TaSi5Ge6 (C222)

This crystal was built from SnSi5Ge6 (C222; itself made from SiGe by substitution) by replacing Sn by Ta.

VASP relaxed the cell in r2SCAN, with PBE PAW potentials (Si, Ge_d, Ta_pv), a 500 eV cutoff, Gaussian smearing of 0.1 eV. A copy was also relaxed with the machine-learned potential PET-OMat-S.

Computing times, on virtual CPUs of a shared Intel Xeon server
Method | k-points | One run
r2SCAN (VASP) | 6×6×6 | 3.3 min on 12 CPUs
PET-OMat-S | n/a | under 1 s on 1 CPU
One run is the wall time to compute the 12-atom cell from scratch, at fixed geometry with those k-points, plus any analysis of its bands, orbitals and charges, which differs between methods.

The density of states is a broadened average over interpolated bands, and can be 20% or more from the value at the Fermi level itself.

Formation energy (eV/atom): r2SCAN gives 0.280, PET-OMat-S gives 0.277
Volume per atom (Å³): r2SCAN gives 22.14, PET-OMat-S gives 22.81
Bulk modulus (GPa): PET-OMat-S gives 70
Density of states within 0.4 eV of E_F (states/eV per atom): r2SCAN gives 0.32

It has no band gap in r2SCAN, and the states at the Fermi level are mainly Ta d. The tight-binding model GFN1-xTB disagrees on the density of states within 0.4 eV of E_F, giving 0.57 states/eV per atom. The hybrid HSE06 in the program VASP has no result, as it failed a test of convergence.

At 0 K, PET-OMat-S finds no imaginary vibration in a supercell of 24 atoms. In r2SCAN it is unstable against its elements.

The crystal is orthorhombic (C222). Its primitive cell in POSCAR format:
TaSi5Ge6
1.0
2.7898 -8.4866 0
2.7898 8.4866 0
0 0 5.6103
Si Ge Ta
5 6 1
Direct
0.5 0.5 0.5
0.6674 0.3326 0
0.8298 0.1702 0.5
0.1702 0.8298 0.5
0.3326 0.6674 0
0.3438 0.1688 0.2592
0.8312 0.6562 0.7408
0 0.5 0.2439
0.1688 0.3438 0.7408
0.5 0 0.7561
0.6562 0.8312 0.2592
0 0 0